Relaxed structures: TiNbC2

One point defect at a time was put into TiNbC2: C vacancy; Ti-on-Nb antisite. The perfect cell has 28 atoms. Its lattice was held, and the atoms relaxed.

A neutral C vacancy in TiNbC2 (R-3m), 28-atom cell, relaxed in r2SCAN (VASP):
{"group": "R3", "cell": {"a": 8.256, "c": 15.258}, "sites": [["C", "3a", 0, 0, 0.4631], ["C", "9b", 0.0449, 0.8066, 0.1287], ["C", "9b", 0.0489, 0.8086, 0.6328], ["C", "9b", 0.1408, 0.4278, 0.4621], ["C", "9b", 0.1424, 0.427, 0.9662], ["Nb", "3a", 0, 0, 0.2146], ["Nb", "9b", 0.0453, 0.7998, 0.8774], ["Nb", "9b", 0.1398, 0.4284, 0.2156], ["Ti", "3a", 0, 0, 0.7136], ["Ti", "9b", 0.0443, 0.8068, 0.38], ["Ti", "9b", 0.131, 0.4177, 0.7181]]}

A neutral Ti-on-Nb antisite in TiNbC2 (R-3m), 28-atom cell, relaxed in r2SCAN (VASP):
{"group": "R-3", "cell": {"a": 8.256, "c": 15.258}, "sites": [["C", "6c", 0, 0, 0.248], ["C", "18f", 0.0472, 0.8113, 0.9159], ["C", "18f", 0.0475, 0.8093, 0.4185], ["Nb", "18f", 0.049, 0.8094, 0.6671], ["Ti", "3a", 0, 0, 0], ["Ti", "3b", 0, 0, 0.5], ["Ti", "18f", 0.0485, 0.8114, 0.166]]}

A neutral Ti-on-Nb antisite in TiNbC2 (R-3m), 28-atom cell, relaxed in PBEsol (VASP):
{"group": "R-3", "cell": {"a": 8.192, "c": 15.13}, "sites": [["C", "6c", 0, 0, 0.2522], ["C", "18f", 0.0471, 0.2357, 0.4156], ["C", "18f", 0.0476, 0.2382, 0.9188], ["Nb", "18f", 0.0489, 0.2395, 0.167], ["Ti", "3a", 0, 0, 0], ["Ti", "3b", 0, 0, 0.5], ["Ti", "18f", 0.0481, 0.2371, 0.6661]]}
